Relaxed structures: YAgSeTe

In YAgSeTe, every Y atom was replaced by Sc, In or Lu. Each began in the structure of YAgSeTe, and the atoms and the lattice relaxed within its symmetry.

YAgSeTe (R-3m), relaxed in r2SCAN (our DFT code):
{"group": "R-3m", "cell": {"a": 4.604, "c": 35.72}, "sites": [["Ag", "6c", 0, 0, 0.1889], ["Se", "6c", 0, 0, 0.3035], ["Te", "6c", 0, 0, 0.1095], ["Y", "6c", 0, 0, 0.3875]]}

YAgSeTe (R-3m), relaxed in rMS-RPBEl (VASP):
{"group": "R-3m", "cell": {"a": 4.624, "c": 35.605}, "sites": [["Ag", "6c", 0, 0, 0.1897], ["Se", "6c", 0, 0, 0.3034], ["Te", "6c", 0, 0, 0.1105], ["Y", "6c", 0, 0, 0.388]]}

YAgSeTe (R-3m), relaxed in r2SCAN+SOC (our DFT code):
{"group": "R-3m", "cell": {"a": 4.604, "c": 35.724}, "sites": [["Ag", "6c", 0, 0, 0.1888], ["Se", "6c", 0, 0, 0.3035], ["Te", "6c", 0, 0, 0.1095], ["Y", "6c", 0, 0, 0.3875]]}

YAgSeTe (R-3m), relaxed in PBE0+SOC (our DFT code):
{"group": "R-3m", "cell": {"a": 4.618, "c": 35.429}, "sites": [["Ag", "6c", 0, 0, 0.1901], ["Se", "6c", 0, 0, 0.3035], ["Te", "6c", 0, 0, 0.1095], ["Y", "6c", 0, 0, 0.3873]]}

YAgSeTe (R-3m), relaxed in HSE06 (our DFT code):
{"group": "R-3m", "cell": {"a": 4.62, "c": 35.418}, "sites": [["Ag", "6c", 0, 0, 0.1901], ["Se", "6c", 0, 0, 0.3035], ["Te", "6c", 0, 0, 0.1095], ["Y", "6c", 0, 0, 0.3873]]}

ScAgSeTe (R-3m), relaxed in PBEsol (our DFT code):
{"group": "R-3m", "cell": {"a": 4.378, "c": 34.431}, "sites": [["Ag", "6c", 0, 0, 0.1879], ["Sc", "6c", 0, 0, 0.3857], ["Se", "6c", 0, 0, 0.3043], ["Te", "6c", 0, 0, 0.1062]]}

ScAgSeTe (R-3m), relaxed in HSE06 (our DFT code):
{"group": "R-3m", "cell": {"a": 4.449, "c": 34.744}, "sites": [["Ag", "6c", 0, 0, 0.1884], ["Sc", "6c", 0, 0, 0.3849], ["Se", "6c", 0, 0, 0.3041], ["Te", "6c", 0, 0, 0.1058]]}

InAgSeTe (R-3m), relaxed in PBEsol (our DFT code):
{"group": "R-3m", "cell": {"a": 4.154, "c": 41.394}, "sites": [["Ag", "6c", 0, 0, 0.1841], ["In", "6c", 0, 0, 0.398], ["Se", "6c", 0, 0, 0.2986], ["Te", "6c", 0, 0, 0.1141]]}

InAgSeTe (R-3m), relaxed in HSE06 (our DFT code):
{"group": "R-3m", "cell": {"a": 4.2, "c": 43.46}, "sites": [["Ag", "6c", 0, 0, 0.1834], ["In", "6c", 0, 0, 0.4029], ["Se", "6c", 0, 0, 0.2917], ["Te", "6c", 0, 0, 0.1155]]}

LuAgSeTe (R-3m), relaxed in PBEsol (our DFT code):
{"group": "R-3m", "cell": {"a": 4.47, "c": 35.075}, "sites": [["Ag", "6c", 0, 0, 0.1884], ["Lu", "6c", 0, 0, 0.3877], ["Se", "6c", 0, 0, 0.3041], ["Te", "6c", 0, 0, 0.1086]]}

LuAgSeTe (R-3m), relaxed in rMS-RPBEl (VASP):
{"group": "R-3m", "cell": {"a": 4.539, "c": 35.458}, "sites": [["Ag", "6c", 0, 0, 0.1883], ["Lu", "6c", 0, 0, 0.3874], ["Se", "6c", 0, 0, 0.3037], ["Te", "6c", 0, 0, 0.1089]]}

LuAgSeTe (R-3m), relaxed in r2SCAN+SOC (our DFT code):
{"group": "R-3m", "cell": {"a": 4.519, "c": 35.731}, "sites": [["Ag", "6c", 0, 0, 0.1875], ["Lu", "6c", 0, 0, 0.387], ["Se", "6c", 0, 0, 0.3037], ["Te", "6c", 0, 0, 0.1082]]}

LuAgSeTe (R-3m), relaxed in PBE0+SOC (our DFT code):
{"group": "R-3m", "cell": {"a": 4.552, "c": 35.48}, "sites": [["Ag", "6c", 0, 0, 0.1889], ["Lu", "6c", 0, 0, 0.3869], ["Se", "6c", 0, 0, 0.3036], ["Te", "6c", 0, 0, 0.1085]]}

LuAgSeTe (R-3m), relaxed in HSE06 (our DFT code):
{"group": "R-3m", "cell": {"a": 4.557, "c": 35.466}, "sites": [["Ag", "6c", 0, 0, 0.189], ["Lu", "6c", 0, 0, 0.3869], ["Se", "6c", 0, 0, 0.3036], ["Te", "6c", 0, 0, 0.1085]]}

ScAgSeTe (R-3m), held on the lattice of YAgSeTe, relaxed in r2SCAN (our DFT code):
{"group": "R-3m", "cell": {"a": 4.605, "c": 35.712}, "sites": [["Ag", "6c", 0, 0, 0.1869], ["Sc", "6c", 0, 0, 0.383], ["Se", "6c", 0, 0, 0.3036], ["Te", "6c", 0, 0, 0.1061]]}

ScAgSeTe (R-3m), held on the lattice of YAgSeTe, relaxed in PBEsol (our DFT code):
{"group": "R-3m", "cell": {"a": 4.545, "c": 34.99}, "sites": [["Ag", "6c", 0, 0, 0.1877], ["Sc", "6c", 0, 0, 0.3839], ["Se", "6c", 0, 0, 0.3036], ["Te", "6c", 0, 0, 0.1065]]}

ScAgSeTe (R-3m), held on the lattice of YAgSeTe, relaxed in HSE06 (our DFT code):
{"group": "R-3m", "cell": {"a": 4.621, "c": 35.408}, "sites": [["Ag", "6c", 0, 0, 0.1884], ["Sc", "6c", 0, 0, 0.3829], ["Se", "6c", 0, 0, 0.3038], ["Te", "6c", 0, 0, 0.1059]]}
